Relaxed structures: Sc2MnPt9

One point defect at a time was put into Sc2MnPt9: Mn-on-Sc antisite; N interstitial; O interstitial. The perfect cell has 24 atoms. Its lattice was held, and the atoms relaxed.

Sc2MnPt9 (P4/mmm), spin-polarized, relaxed in PBEsol:
{"group": "P4/mmm", "cell": {"a": 3.924, "c": 11.79}, "sites": [["Mn", "1a", 0, 0, 0], ["Pt", "1c", 0.5, 0.5, 0], ["Pt", "2e", 0, 0.5, 0.5], ["Pt", "2h", 0.5, 0.5, 0.3313], ["Pt", "4i", 0, 0.5, 0.1622], ["Sc", "2g", 0, 0, 0.3312]]}

A neutral Mn-on-Sc antisite in Sc2MnPt9 (P4/mmm), 24-atom cell, spin-polarized, relaxed in PBEsol:
{"group": "I4mm", "cell": {"a": 5.549, "c": 23.581}, "sites": [["Mn", "2a", 0, 0, 0.0001], ["Mn", "2a", 0, 0, 0.165], ["Mn", "2a", 0, 0, 0.5013], ["Pt", "4b", 0, 0.5, 0.0005], ["Pt", "4b", 0, 0.5, 0.1657], ["Pt", "4b", 0, 0.5, 0.3339], ["Pt", "8c", 0.248, 0.248, 0.0822], ["Pt", "8c", 0.2481, 0.2481, 0.2489], ["Pt", "8c", 0.2498, 0.2498, 0.919], ["Sc", "2a", 0, 0, 0.3345], ["Sc", "2a", 0, 0, 0.6656], ["Sc", "2a", 0, 0, 0.8332]]}

A neutral N interstitial in Sc2MnPt9 (P4/mmm), 24-atom cell, spin-polarized, relaxed in PBEsol:
{"group": "I4/mmm", "cell": {"a": 5.549, "c": 23.581}, "sites": [["Mn", "4e", 0, 0, 0.2493], ["N", "2a", 0, 0, 0], ["Pt", "4d", 0, 0.5, 0.25], ["Pt", "8g", 0, 0.5, 0.0862], ["Pt", "8h", 0.2387, 0.2387, 0.5], ["Pt", "16m", 0.249, 0.249, 0.3299], ["Sc", "4e", 0, 0, 0.09], ["Sc", "4e", 0, 0, 0.4122]]}

A neutral O interstitial in Sc2MnPt9 (P4/mmm), 24-atom cell, spin-polarized, relaxed in PBEsol:
25
Lattice="-3.924 3.924 0 -3.924 -3.924 0 3.924 0 11.7903" pbc="T T T"
Pt -2.04 -1.919 0.047
Mn -3.971 0 0.041
Mn -0.11 0 0.041
Pt -2.04 1.919 0.047
Pt -4.002 -1.962 1.919
Pt -5.964 0 1.9
Pt -2.04 0 1.926
Pt -4.002 1.962 1.919
Pt -2.04 -1.982 3.861
Sc -4.01 0 3.864
Sc -0.071 0 3.864
Pt -2.04 1.982 3.861
Pt -2.04 0 5.724
Pt -0.078 -1.962 5.833
Pt 1.884 0 5.838
Pt -0.078 1.962 5.833
Pt -2.04 -2.113 7.807
Pt -2.04 2.113 7.807
Sc -4.049 0 7.871
Sc -0.032 0 7.871
O -2.04 0 8.106
Pt -0.078 -1.962 9.889
Pt 1.884 0 9.898
Pt -0.078 1.962 9.889
Pt -2.04 0 10.136
